Relaxed structures: ZrTi4S10

One point defect at a time was put into ZrTi4S10: S-on-Ti antisite (site 2 of 2); Zr interstitial; O interstitial. The perfect cell has 45 atoms. Its lattice was held, and the atoms relaxed.

ZrTi4S10 (P-3m1), relaxed in r2SCAN+D3(BJ)-ATM:
{"group": "P-3m1", "cell": {"a": 3.469, "c": 28.803}, "sites": [["S", "2d", "1/3", "2/3", 0.051], ["S", "2d", "1/3", "2/3", 0.2488], ["S", "2d", "1/3", "2/3", 0.4468], ["S", "2d", "1/3", "2/3", 0.6554], ["S", "2d", "1/3", "2/3", 0.8532], ["Ti", "2c", 0, 0, 0.0989], ["Ti", "2c", 0, 0, 0.2967], ["Zr", "1b", 0, 0, 0.5]]}

A neutral S-on-Ti antisite (site 2 of 2) in ZrTi4S10 (P-3m1), 45-atom cell, relaxed in r2SCAN+D3(BJ):
{"group": "P31m", "cell": {"a": 6.0, "c": 28.582}, "sites": [["S", "1a", 0, 0, 0.0826], ["S", "3c", 0, 0.3333, 0.3459], ["S", "3c", 0, 0.3333, 0.5536], ["S", "3c", 0, 0.3334, 0.7504], ["S", "3c", 0, 0.3336, 0.9472], ["S", "3c", 0, 0.3428, 0.1492], ["S", "3c", 0, 0.6665, 0.2494], ["S", "3c", 0, 0.6667, 0.4463], ["S", "3c", 0, 0.6667, 0.8507], ["S", "3c", 0, 0.6667, 0.6539], ["S", "3c", 0, 0.6796, 0.0504], ["Ti", "1a", 0, 0, 0.2976], ["Ti", "1a", 0, 0, 0.7021], ["Ti", "1a", 0, 0, 0.8987], ["Ti", "2b", "1/3", "2/3", 0.1078], ["Ti", "2b", "1/3", "2/3", 0.2977], ["Ti", "2b", "1/3", "2/3", 0.7021], ["Ti", "2b", "1/3", "2/3", 0.8991], ["Zr", "1a", 0, 0, 0.5], ["Zr", "2b", "1/3", "2/3", 0.5]]}

A neutral S-on-Ti antisite (site 2 of 2) in ZrTi4S10 (P-3m1), 45-atom cell, relaxed in rVV10:
{"group": "P31m", "cell": {"a": 6.065, "c": 28.627}, "sites": [["S", "1a", 0, 0, 0.0807], ["S", "3c", 0, 0.3332, 0.9479], ["S", "3c", 0, 0.3333, 0.3464], ["S", "3c", 0, 0.3333, 0.5541], ["S", "3c", 0, 0.3334, 0.7511], ["S", "3c", 0, 0.3445, 0.1499], ["S", "3c", 0, 0.6662, 0.8503], ["S", "3c", 0, 0.6665, 0.2489], ["S", "3c", 0, 0.6667, 0.4458], ["S", "3c", 0, 0.6667, 0.6536], ["S", "3c", 0, 0.6751, 0.049], ["Ti", "1a", 0, 0, 0.2977], ["Ti", "1a", 0, 0, 0.7024], ["Ti", "1a", 0, 0, 0.8979], ["Ti", "2b", "1/3", "2/3", 0.1081], ["Ti", "2b", "1/3", "2/3", 0.2977], ["Ti", "2b", "1/3", "2/3", 0.7023], ["Ti", "2b", "1/3", "2/3", 0.8997], ["Zr", "1a", 0, 0, 0.5], ["Zr", "2b", "1/3", "2/3", 0.5]]}

A neutral S-on-Ti antisite (site 2 of 2) in ZrTi4S10 (P-3m1), 45-atom cell, relaxed in r2SCAN+D3(BJ)-ATM:
{"group": "P31m", "cell": {"a": 6.009, "c": 28.803}, "sites": [["S", "1a", 0, 0, 0.0828], ["S", "3c", 0, 0.3333, 0.3455], ["S", "3c", 0, 0.3333, 0.75], ["S", "3c", 0, 0.3333, 0.5531], ["S", "3c", 0, 0.3337, 0.9468], ["S", "3c", 0, 0.3435, 0.149], ["S", "3c", 0, 0.6665, 0.2498], ["S", "3c", 0, 0.6667, 0.4467], ["S", "3c", 0, 0.6667, 0.6543], ["S", "3c", 0, 0.6668, 0.851], ["S", "3c", 0, 0.6799, 0.0509], ["Ti", "1a", 0, 0, 0.2976], ["Ti", "1a", 0, 0, 0.7021], ["Ti", "1a", 0, 0, 0.8987], ["Ti", "2b", "1/3", "2/3", 0.108], ["Ti", "2b", "1/3", "2/3", 0.2977], ["Ti", "2b", "1/3", "2/3", 0.7021], ["Ti", "2b", "1/3", "2/3", 0.8989], ["Zr", "1a", 0, 0, 0.4999], ["Zr", "2b", "1/3", "2/3", 0.4999]]}

A neutral Zr interstitial in ZrTi4S10 (P-3m1), 45-atom cell, relaxed in r2SCAN+D3(BJ) (doubtful: the cell, or its vacuum, may be too small for this result):
46
Lattice="0 5.9999 0 -5.196 -2.9999 0 0 0 28.5816" pbc="T T T"
S -3.447 -1.947 1.483
S -5.179 1.053 1.483
S -1.715 1.053 1.483
Ti -5.171 -2.942 2.858
Ti -3.439 0.058 2.858
Ti -1.707 3.058 2.858
S -5.164 -0.938 4.234
S -1.7 -0.938 4.234
S -3.432 2.062 4.234
S -3.054 -1.72 7.089
S -4.786 1.28 7.089
S -1.322 1.28 7.089
Ti -4.775 -2.714 8.46
Ti -3.043 0.286 8.46
Ti -1.311 3.287 8.46
S -4.771 -0.711 9.841
S -1.306 -0.71 9.841
S -3.039 2.289 9.841
S -2.635 -1.478 12.692
S -4.373 1.516 12.678
S -0.911 1.52 12.678
Zr -4.367 -2.478 14.188
Zr -2.638 0.527 14.2
Zr -0.901 3.517 14.2
S -4.392 -0.456 15.828
S -0.844 -0.444 15.811
S -2.629 2.489 15.828
Zr -2.582 -1.447 17.335
S -4.32 -2.451 18.806
S -2.539 0.612 18.786
S -0.777 3.56 18.786
Ti -4.264 -0.41 20.257
Ti -0.804 -0.421 20.264
Ti -2.525 2.577 20.257
S -2.528 -1.416 21.601
S -4.253 1.587 21.612
S -0.79 1.588 21.612
S -3.851 -2.18 24.455
S -2.118 0.821 24.454
S -0.386 3.82 24.454
Ti -3.844 -0.176 25.833
Ti -0.38 -0.176 25.834
Ti -2.113 2.824 25.833
S -2.103 -1.171 27.205
S -3.835 1.829 27.206
S -0.371 1.829 27.206

A neutral Zr interstitial in ZrTi4S10 (P-3m1), 45-atom cell, relaxed in rVV10 (doubtful: the cell, or its vacuum, may be too small for this result):
46
Lattice="0 6.0645 0 -5.252 -3.0323 0 0 0 28.6271" pbc="T T T"
S -3.478 -1.964 1.474
S -5.229 1.068 1.474
S -1.728 1.068 1.474
Ti -5.219 -2.969 2.865
Ti -3.469 0.063 2.865
Ti -1.718 3.095 2.865
S -5.213 -0.944 4.257
S -1.711 -0.944 4.257
S -3.462 2.088 4.257
S -3.064 -1.725 7.083
S -4.815 1.307 7.083
S -1.314 1.307 7.083
Ti -4.799 -2.727 8.467
Ti -3.048 0.305 8.468
Ti -1.297 3.338 8.468
S -4.798 -0.704 9.865
S -1.296 -0.704 9.866
S -3.047 2.327 9.865
S -2.671 -1.498 12.665
S -4.428 1.528 12.651
S -0.928 1.532 12.651
Zr -4.423 -2.51 14.178
Zr -2.676 0.527 14.19
Zr -0.919 3.549 14.19
S -4.448 -0.465 15.839
S -0.861 -0.453 15.821
S -2.665 2.511 15.839
Zr -2.617 -1.467 17.365
S -4.375 -2.482 18.844
S -2.573 0.617 18.823
S -0.79 3.594 18.823
Ti -4.316 -0.415 20.318
Ti -0.817 -0.428 20.324
Ti -2.556 2.6 20.318
S -2.56 -1.434 21.673
S -4.305 1.6 21.687
S -0.805 1.602 21.687
S -3.909 -2.213 24.487
S -2.156 0.821 24.487
S -0.405 3.852 24.487
Ti -3.907 -0.191 25.883
Ti -0.405 -0.19 25.884
Ti -2.157 2.842 25.883
S -2.141 -1.192 27.27
S -3.892 1.84 27.271
S -0.391 1.84 27.271

A neutral Zr interstitial in ZrTi4S10 (P-3m1), 45-atom cell, relaxed in r2SCAN+D3(BJ)-ATM (doubtful: the cell, or its vacuum, may be too small for this result):
46
Lattice="0 6.0088 0 -5.2038 -3.0044 0 0 0 28.8029" pbc="T T T"
S -3.453 -1.95 1.506
S -5.188 1.054 1.506
S -1.718 1.054 1.506
Ti -5.181 -2.948 2.881
Ti -3.446 0.057 2.881
Ti -1.712 3.061 2.881
S -5.174 -0.941 4.257
S -1.705 -0.941 4.257
S -3.439 2.064 4.257
S -3.062 -1.724 7.16
S -4.796 1.28 7.16
S -1.327 1.28 7.16
Ti -4.788 -2.721 8.531
Ti -3.053 0.283 8.532
Ti -1.319 3.288 8.532
S -4.783 -0.715 9.911
S -1.313 -0.715 9.912
S -3.048 2.289 9.911
S -2.631 -1.475 12.817
S -4.37 1.524 12.802
S -0.903 1.527 12.802
Zr -4.367 -2.478 14.313
Zr -2.634 0.532 14.324
Zr -0.894 3.527 14.324
S -0.842 -0.443 15.938
S -4.391 -0.453 15.953
S -2.626 2.498 15.953
Zr -2.584 -1.449 17.464
S -4.325 -2.453 18.945
S -2.546 0.611 18.925
S -0.782 3.564 18.925
Ti -4.273 -0.411 20.398
Ti -0.816 -0.427 20.403
Ti -2.53 2.579 20.398
S -2.537 -1.421 21.744
S -4.265 1.587 21.755
S -0.796 1.587 21.755
S -3.854 -2.181 24.651
S -2.118 0.824 24.65
S -0.383 3.828 24.65
Ti -3.847 -0.175 26.028
Ti -0.378 -0.175 26.03
Ti -2.113 2.83 26.028
S -2.106 -1.172 27.402
S -3.839 1.832 27.402
S -0.371 1.833 27.402

A neutral O interstitial in ZrTi4S10 (P-3m1), 45-atom cell, relaxed in r2SCAN+D3(BJ):
46
Lattice="0 5.9999 0 -5.196 -2.9999 0 0 0 28.5816" pbc="T T T"
S -3.517 -1.969 1.406
S -1.785 1.031 1.406
S -0.053 4.03 1.406
Ti -3.516 0.03 2.788
Ti -0.052 0.03 2.788
Ti -1.784 3.03 2.788
S -1.784 -0.97 4.163
S -3.516 2.03 4.163
S -0.052 2.03 4.163
S -3.497 -1.982 7.013
S -1.765 1.019 7.013
S -0.032 4.02 7.013
Ti -3.497 0.018 8.395
Ti -0.034 0.02 8.402
Ti -1.764 3.019 8.395
S -1.764 -0.983 9.768
S -3.496 2.018 9.773
S -0.032 2.018 9.768
S -3.33 -1.868 12.703
S -1.87 1.08 12.656
S -0.047 3.818 12.703
Zr -0.043 0.025 13.793
Zr -3.468 0.06 14.43
Zr -1.786 2.973 14.43
O -3.713 2.144 14.932
S -5.064 -1.21 15.716
S -1.484 4.991 15.716
S -2.972 1.716 16.455
S -3.55 -1.946 18.775
S -1.825 1.053 18.762
S -0.091 4.046 18.775
Ti -3.567 0.035 20.164
Ti -0.053 0.032 20.152
Ti -1.812 3.074 20.164
S -1.82 -0.934 21.529
S -3.55 2.049 21.532
S -0.102 2.042 21.529
S -3.537 -1.957 24.381
S -1.805 1.043 24.382
S -0.073 4.043 24.381
Ti -3.537 0.041 25.763
Ti -0.073 0.041 25.763
Ti -1.805 3.041 25.763
S -1.804 -0.957 27.139
S -3.536 2.043 27.139
S -0.072 2.043 27.139

A neutral O interstitial in ZrTi4S10 (P-3m1), 45-atom cell, relaxed in r2SCAN+D3(BJ)-ATM:
46
Lattice="0 6.0088 0 -5.2038 -3.0044 0 0 0 28.8029" pbc="T T T"
S -3.522 -1.972 1.427
S -1.787 1.033 1.427
S -0.053 4.037 1.427
Ti -3.521 0.031 2.809
Ti -0.052 0.031 2.809
Ti -1.787 3.036 2.809
S -1.787 -0.971 4.183
S -3.521 2.034 4.183
S -0.052 2.034 4.183
S -3.502 -1.985 7.078
S -1.767 1.02 7.078
S -0.032 4.025 7.078
Ti -3.502 0.019 8.459
Ti -0.034 0.02 8.464
Ti -1.767 3.024 8.459
S -1.766 -0.984 9.832
S -3.501 2.021 9.837
S -0.031 2.021 9.832
S -3.333 -1.873 12.816
S -1.87 1.079 12.77
S -0.045 3.822 12.816
Zr -0.041 0.023 13.904
Zr -3.472 0.057 14.542
Zr -1.786 2.977 14.542
O -3.715 2.144 15.046
S -5.071 -1.213 15.827
S -1.486 4.997 15.827
S -2.982 1.721 16.567
S -3.556 -1.948 18.933
S -1.828 1.055 18.921
S -0.091 4.053 18.933
Ti -3.573 0.035 20.32
Ti -0.057 0.033 20.309
Ti -1.817 3.077 20.32
S -1.823 -0.936 21.686
S -0.101 2.046 21.685
S -3.556 2.053 21.688
S -3.543 -1.96 24.579
S -1.809 1.045 24.58
S -0.074 4.049 24.579
Ti -3.543 0.043 25.963
Ti -0.074 0.043 25.962
Ti -1.808 3.047 25.963
S -1.808 -0.959 27.336
S -3.543 2.046 27.336
S -0.073 2.046 27.336
